Relaxed structures: BeZnSi2P4

In BeZnSi2P4, a fraction x of the P atoms was replaced by Sb. Every composition used one cell of 8 atoms with 4 of these sites, and the atoms and the lattice relaxed.

BeZnSi2P4 (I-4), relaxed in PBEsol (our DFT code):
{"group": "I-4", "cell": {"a": 5.218, "c": 10.325}, "sites": [["Be", "2a", 0, 0, 0], ["P", "8g", 0.2366, 0.2493, 0.1194], ["Si", "2b", 0, 0, 0.5], ["Si", "2c", 0, 0.5, 0.25], ["Zn", "2d", 0, 0.5, 0.75]]}

BeZnSi2P4 (I-4), relaxed in BLYP (Quantum ESPRESSO):
{"group": "I-4", "cell": {"a": 5.346, "c": 10.574}, "sites": [["Be", "2a", 0, 0, 0], ["P", "8g", 0.2357, 0.2519, 0.1192], ["Si", "2b", 0, 0, 0.5], ["Si", "2c", 0, 0.5, 0.25], ["Zn", "2d", 0, 0.5, 0.75]]}

BeZnSi2P4 (I-4), relaxed in LC-ωPBE (our DFT code):
{"group": "I-4", "cell": {"a": 5.191, "c": 10.267}, "sites": [["Be", "2a", 0, 0, 0], ["P", "8g", 0.2372, 0.2527, 0.1198], ["Si", "2b", 0, 0, 0.5], ["Si", "2c", 0, 0.5, 0.25], ["Zn", "2d", 0, 0.5, 0.75]]}

BeZnSi2P4 (I-4), relaxed in HSE06 (our DFT code):
{"group": "I-4", "cell": {"a": 5.245, "c": 10.359}, "sites": [["Be", "2a", 0, 0, 0], ["P", "8g", 0.2358, 0.2529, 0.1191], ["Si", "2b", 0, 0, 0.5], ["Si", "2c", 0, 0.5, 0.25], ["Zn", "2d", 0, 0.5, 0.75]]}

BeZnSi2SbP3 (P1), relaxed in r2SCAN (our DFT code):
8
Lattice="-2.7176 2.6831 5.3336 2.6903 -2.7509 5.354 2.7109 2.7442 -5.3679" pbc="T T T"
P 4.074 1.293 -1.29
P 1.299 1.376 1.272
Zn 2.585 -0.146 2.565
Si 0.096 2.786 2.589
Sb -1.411 1.402 4.053
Be 2.581 -2.632 5.447
Si 0.087 -0.126 5.403
P 1.417 1.292 6.618

BeZnSi2SbP3 (P1), relaxed in LC-ωPBE (our DFT code):
8
Lattice="-2.6851 2.6524 5.2786 2.6599 -2.7172 5.2986 2.6804 2.7126 -5.3113" pbc="T T T"
P 4.019 1.278 -1.278
P 1.285 1.366 1.26
Zn 2.559 -0.135 2.546
Si 0.09 2.753 2.563
Sb -1.383 1.386 4.01
Si 0.083 -0.121 5.349
Be 2.56 -2.61 5.383
P 1.4 1.276 6.551

BeZnSi2SbP3 (P1), relaxed in HSE06 (our DFT code):
8
Lattice="-2.7207 2.6827 5.3318 2.6887 -2.7559 5.3526 2.7114 2.7467 -5.3688" pbc="T T T"
P 4.067 1.284 -1.285
P 1.291 1.383 1.265
Zn 2.582 -0.149 2.563
Si 0.092 2.785 2.587
Sb -1.408 1.408 4.057
Be 2.581 -2.639 5.446
Si 0.083 -0.128 5.401
P 1.422 1.284 6.609

BeZnSi2Sb2P2 (C2), relaxed in BLYP (Quantum ESPRESSO):
{"group": "C2", "cell": {"a": 8.033, "b": 11.422, "c": 5.674, "beta": 134.51}, "sites": [["Be", "2a", 0, 0.0175, 0], ["P", "4c", 0.2429, 0.6202, 0.9789], ["Sb", "4c", 0.2362, 0.8808, 0.4715], ["Si", "2a", 0, 0.5111, 0], ["Si", "2b", 0, 0.737, 0.5], ["Zn", "2b", 0, 0.2323, 0.5]]}

BeZnSi2Sb2P2 (C2), relaxed in r2SCAN (our DFT code):
{"group": "C2", "cell": {"a": 7.861, "b": 11.133, "c": 5.547, "beta": 134.54}, "sites": [["Be", "2a", 0, 0.018, 0], ["P", "4c", 0.2419, 0.6207, 0.9799], ["Sb", "4c", 0.2378, 0.8803, 0.4737], ["Si", "2a", 0, 0.5118, 0], ["Si", "2b", 0, 0.7371, 0.5], ["Zn", "2b", 0, 0.2312, 0.5]]}

BeZnSi2Sb2P2 (C2), relaxed in LC-ωPBE (our DFT code):
{"group": "C2", "cell": {"a": 7.773, "b": 10.975, "c": 5.485, "beta": 134.62}, "sites": [["Be", "2a", 0, 0.0163, 0], ["P", "4c", 0.2416, 0.6208, 0.9801], ["Sb", "4c", 0.2377, 0.8802, 0.4769], ["Si", "2a", 0, 0.5119, 0], ["Si", "2b", 0, 0.7371, 0.5], ["Zn", "2b", 0, 0.2328, 0.5]]}

BeZnSi2Sb2P2 (C2), relaxed in HSE06 (our DFT code):
{"group": "C2", "cell": {"a": 7.851, "b": 11.125, "c": 5.543, "beta": 134.45}, "sites": [["Be", "2a", 0, 0.0179, 0], ["P", "4c", 0.2407, 0.6202, 0.9771], ["Sb", "4c", 0.2366, 0.8809, 0.4734], ["Si", "2a", 0, 0.5115, 0], ["Si", "2b", 0, 0.7371, 0.5], ["Zn", "2b", 0, 0.2312, 0.5]]}

BeZnSi2Sb3P (P1), relaxed in LC-ωPBE (our DFT code):
8
Lattice="-2.8525 2.8007 5.6185 2.8238 -2.8544 5.6312 2.8615 2.8634 -5.6457" pbc="T T T"
P 4.262 1.364 -1.367
Sb 1.365 1.368 1.34
Zn 2.715 -0.139 2.903
Si 0.114 2.924 2.873
Sb -1.431 1.456 4.254
Be 2.705 -2.735 5.538
Si 0.099 -0.134 5.558
Sb 1.48 1.443 6.97

BeZnSi2Sb3P (P1), relaxed in HSE06 (our DFT code):
8
Lattice="-2.8978 2.8308 5.6935 2.8615 -2.8983 5.7093 2.9104 2.9109 -5.7276" pbc="T T T"
P 4.326 1.378 -1.382
Sb 1.382 1.376 1.346
Zn 2.749 -0.153 2.95
Si 0.122 2.962 2.909
Sb -1.453 1.48 4.316
Be 2.729 -2.765 5.605
Si 0.102 -0.145 5.636
Sb 1.51 1.465 7.057

BeZnSi2Sb4 (I-4), relaxed in PBEsol (our DFT code):
{"group": "I-4", "cell": {"a": 5.899, "c": 11.753}, "sites": [["Be", "2a", 0, 0, 0], ["Sb", "8g", 0.2383, 0.2396, 0.1204], ["Si", "2b", 0, 0, 0.5], ["Si", "2c", 0, 0.5, 0.25], ["Zn", "2d", 0, 0.5, 0.75]]}

BeZnSi2Sb4 (I-4), relaxed in LC-ωPBE (our DFT code):
{"group": "I-4", "cell": {"a": 5.836, "c": 11.617}, "sites": [["Be", "2a", 0, 0, 0], ["Sb", "8g", 0.2389, 0.2437, 0.1207], ["Si", "2b", 0, 0, 0.5], ["Si", "2c", 0, 0.5, 0.25], ["Zn", "2d", 0, 0.5, 0.75]]}

BeZnSi2Sb4 (I-4), relaxed in HSE06 (our DFT code):
{"group": "I-4", "cell": {"a": 5.929, "c": 11.801}, "sites": [["Be", "2a", 0, 0, 0], ["Sb", "8g", 0.2375, 0.2429, 0.1202], ["Si", "2b", 0, 0, 0.5], ["Si", "2c", 0, 0.5, 0.25], ["Zn", "2d", 0, 0.5, 0.75]]}
